LiAu2PbSn2 (R3m)

LiAu2PbSn2 was built from MgAu2PbSn2 (R3m; itself made from MgAuSn by substitution) by replacing Mg by Li.

The DFT code relaxed the cell in PBEsol, with the DFT code's soft PAW datasets, plane waves to 420 eV, Gaussian smearing of 0.1 eV. A copy was also relaxed with the machine-learned potential MACE-MPA-0 and r2SCAN.

Computing times, on virtual CPUs of a shared Intel Xeon (Granite Rapids) server
Method | k-points | One run
PBEsol | 9×9×9 | 2.6 min on 1 CPU
r2SCAN | 9×9×9 | 1.8 min on 1 CPU
MACE-MPA-0 | n/a | under 1 s on 1 CPU
One run is the wall time to compute the 6-atom cell from scratch, at fixed geometry with those k-points, plus any analysis of its bands, orbitals and charges, which differs between methods.

The density of states is a broadened average over interpolated bands, and can be 20% or more from the value at the Fermi level itself.

Property | PBEsol | MACE-MPA-0 | r2SCAN
Formation energy (eV/atom) | −0.259 | −0.259 | −0.242
Volume per atom (Å³) | 23.59 | 25.03 | 24.08
Bulk modulus (GPa) | n/a | 48 | n/a
Density of states at E_F (states/eV per atom) | 0.48 | n/a | 0.47

It has no band gap in PBEsol, and the states at the Fermi level are mainly Sn p.

At 0 K, MACE-MPA-0 finds no imaginary vibration in a supercell of 48 atoms.

Trigonal, R3m (No. 160, hexagonal axes), with a = 4.576 Å, c = 23.415 Å
Li 3a (0, 0, 0.5003)
Sn 3a (0, 0, 0.2382), 3a (0, 0, 0.7583)
Au 3a (0, 0, 0.8732), 3a (0, 0, 0.3825)
Pb 3a (0, 0, 0.9976)